Crystal record: Ti8Mn2Co5Rh (I4/mmm)

This crystal was built from Ti4MnRh3 (P4/mmm) by replacing 83.3% of the Rh by Co in an ordered pattern.

Method
The geometry is from PBEsol (VASP, 500 eV cutoff) under symmetry constraints. Values from the machine-learned potential PET-OMat-S follow a separate relaxation.

Computing times, on virtual CPUs of a shared Intel Xeon server
Method | k-points | One run
PBEsol (VASP) | 7×7×7 | not given
r2SCAN (VASP) | 7×7×7 | not given
PET-OMat-S | n/a | under 1 s on 1 CPU
PBEsol+DMFT (w2dynamics) | 8×8×8 | 22 min on 16 CPUs
One run is the wall time to compute the 16-atom cell from scratch, at fixed geometry with those k-points, plus any analysis of its bands, orbitals and charges, which differs between methods. DMFT's k-points and times are for primitive cells, which can have fewer atoms, and one run covers its bands and all the iterations of its loop.

In a related crystal, the spin moment per atom still moved on a denser k-mesh. The formation energy's elemental references include antiferromagnetic fcc Mn. The spins were started parallel, and another order may lie lower.

Properties
Property | Method and value
Formation energy (eV/atom) | PBEsol gives −0.458, PET-OMat-S gives −0.443
Spin moment per atom (μB) | PBEsol gives 0.09
Volume per atom (Å³) | PBEsol gives 12.85, PET-OMat-S gives 13.42
Bulk modulus (GPa) | PET-OMat-S gives 165

It has no band gap in PBEsol, and the states at the Fermi level are mainly Co d and Ti d. r2SCAN in the program VASP disagrees on the spin moment per atom, giving 0.25 μB. Dynamical mean-field theory (PBEsol+DMFT in w2dynamics; U = 7.3 eV and J = 0.88 eV on Co d; U = 6 eV and J = 0.76 eV on Mn d; U = 4.5 eV and J = 0.67 eV on Rh d; U = 3.7 eV and J = 0.57 eV on Ti d) describes the paramagnet at 600 K. Such results depend on U and J. The paramagnet is a Fermi liquid. It has a mass enhancement of 1.5 and no large unscreened d moment.

Stability
At 0 K, PET-OMat-S finds no imaginary vibration in a supercell of 64 atoms. Its PBEsol energy of mixing from Ti4MnRh3 and Ti4MnCo3 in the P4/mmm structure is +9 meV/atom.

Structure
The crystal is tetragonal (I4/mmm). Its primitive cell in POSCAR format:
Ti8Mn2Co5Rh
1.0
-2.9664 2.9664 0
-2.9664 -2.9664 0
2.9664 0 11.6803
Ti Mn Rh Co
8 2 1 5
Direct
0.0602 0.0602 0.1205
0.5602 0.5602 0.1205
0.4398 0.4398 0.8795
0.9398 0.9398 0.8795
0.1844 0.1844 0.3687
0.6844 0.6844 0.3687
0.3156 0.3156 0.6313
0.8156 0.8156 0.6313
0 0.5 0.0001
0.5 0 0.9999
0.25 0.75 0.5
0.75 0.25 0.5
0.1252 0.6252 0.2504
0.6256 0.1256 0.2512
0.3748 0.8748 0.7496
0.8744 0.3744 0.7488